Monoclinic Hf2ZrS6 from first principles

The starting structure is that of HfS2 (P-3m1), with 1/3 of the Hf replaced by Zr in one ordered arrangement.

GPAW relaxed the cell in PBE+D3(BJ), with GPAW's PBE PAW data sets, plane waves to 550 eV, Gaussian smearing of 0.02 eV, D3(BJ) dispersion. That geometry also served for the hybrid HSE06@PBE (GPAW). A copy was also relaxed with the machine-learned potential SevenNet-l3i5+D3(BJ).

Computing times, on virtual CPUs of a shared server
Method | k-points | One run
PBE+D3(BJ) (GPAW) | 7×7×3 | 2.5 min on 6 CPUs
GLLB-SC (GPAW) | 7×7×3 | 3.3 min on 2 CPUs
HSE06@PBE (GPAW) | 4×4×2 | 6.1 min on 2 CPUs
SevenNet-l3i5+D3(BJ) | n/a | under 1 s on 1 CPU
One run is the wall time to compute the 9-atom cell from scratch, at fixed geometry with those k-points, plus any analysis of its bands, orbitals and charges, which differs between methods.

The formation energy's elemental references include the S8 molecule.

data_Hf2ZrS6
_symmetry_space_group_name_H-M 'C2/m'
_symmetry_Int_Tables_number 12
_cell_length_a 13.076
_cell_length_b 3.616
_cell_length_c 8.496
_cell_angle_alpha 90
_cell_angle_beta 103.95
_cell_angle_gamma 90
loop_
_atom_site_label
_atom_site_fract_x
_atom_site_fract_y
_atom_site_fract_z
S1 0.3589 0 0.4721
S2 0.6933 0 0.1402
S3 0.0271 0 0.8082
Zr1 0 0 0.5
Hf1 0.3332 0 0.1662

Hf has 6 S at 2.54 Å; Zr has 6 S at 2.55 to 2.56 Å.

Property | Method and value
Band gap (eV) | PBE+D3(BJ) gives 0.76, HSE06@PBE gives 1.69
Formation energy (eV/atom) | PBE+D3(BJ) gives −1.698, SevenNet-l3i5+D3(BJ) gives −1.677
Volume per atom (Å³) | PBE+D3(BJ) gives 21.66, SevenNet-l3i5+D3(BJ) gives 21.79
Bulk modulus (GPa) | SevenNet-l3i5+D3(BJ) gives 45
Highest TO phonon at Γ (cm⁻¹) | SevenNet-l3i5+D3(BJ) gives 339

In PBE+D3(BJ) the gap is indirect; the valence edge is mainly S p; the conduction edge is mainly Zr d and Hf d.

At 0 K, PBE+D3(BJ) in the program VASP finds no imaginary vibration at the zone centre.